Relaxed structures: CaCN2

In CaCN2, one C atom in 8 was replaced by B or Ga. All runs used one cell of 32 atoms, in which the atoms and the lattice relaxed.

B substituting for C in CaCN2 (R-3m), 1 in 8, spin-polarized, relaxed in r2SCAN (VASP):
{"group": "R-3m", "cell": {"a": 7.366, "c": 29.858}, "sites": [["B", "3a", 0, 0, 0], ["C", "3b", 0, 0, 0.5], ["C", "9d", 0, 0.5, 0.5], ["C", "9e", 0, 0.5, 0], ["Ca", "6c", 0, 0, 0.2505], ["Ca", "18h", 0.002, 0.501, 0.7502], ["N", "6c", 0, 0, 0.0445], ["N", "6c", 0, 0, 0.4588], ["N", "18h", 0.0003, 0.5001, 0.0412], ["N", "18h", 0.0036, 0.5018, 0.4588]]}

B substituting for C in CaCN2 (R-3m), 1 in 8, spin-polarized, relaxed in PBE (VASP):
{"group": "R-3m", "cell": {"a": 7.431, "c": 29.936}, "sites": [["B", "3b", 0, 0, 0.5], ["C", "3a", 0, 0, 0], ["C", "9d", 0, 0.5, 0.5], ["C", "9e", 0, 0.5, 0], ["Ca", "6c", 0, 0, 0.2496], ["Ca", "18h", 0.0029, 0.5014, 0.25], ["N", "6c", 0, 0, 0.0413], ["N", "6c", 0, 0, 0.4553], ["N", "18h", 0.0002, 0.5001, 0.4587], ["N", "18h", 0.0037, 0.5018, 0.9587]]}

Ga substituting for C in CaCN2 (R-3m), 1 in 8, spin-polarized, relaxed in r2SCAN (VASP):
{"group": "R-3m", "cell": {"a": 7.382, "c": 30.476}, "sites": [["C", "3a", 0, 0, 0], ["C", "9d", 0, 0.5, 0.5], ["C", "9e", 0, 0.5, 0], ["Ca", "6c", 0, 0, 0.2481], ["Ca", "18h", 0.0017, 0.5008, 0.7471], ["Ga", "3b", 0, 0, 0.5], ["N", "6c", 0, 0, 0.0403], ["N", "6c", 0, 0, 0.4437], ["N", "18h", 0.0032, 0.5016, 0.5405], ["N", "18h", 0.0137, 0.5069, 0.9597]]}

Ga substituting for C in CaCN2 (R-3m), 1 in 8, spin-polarized, relaxed in PBE (VASP):
{"group": "R-3m", "cell": {"a": 7.447, "c": 30.578}, "sites": [["C", "3a", 0, 0, 0], ["C", "9d", 0, 0.5, 0.5], ["C", "9e", 0, 0.5, 0], ["Ca", "6c", 0, 0, 0.2482], ["Ca", "18h", 0.0003, 0.5001, 0.7473], ["Ga", "3b", 0, 0, 0.5], ["N", "6c", 0, 0, 0.0404], ["N", "6c", 0, 0, 0.4435], ["N", "18h", 0.0024, 0.5012, 0.5405], ["N", "18h", 0.0142, 0.5071, 0.9597]]}
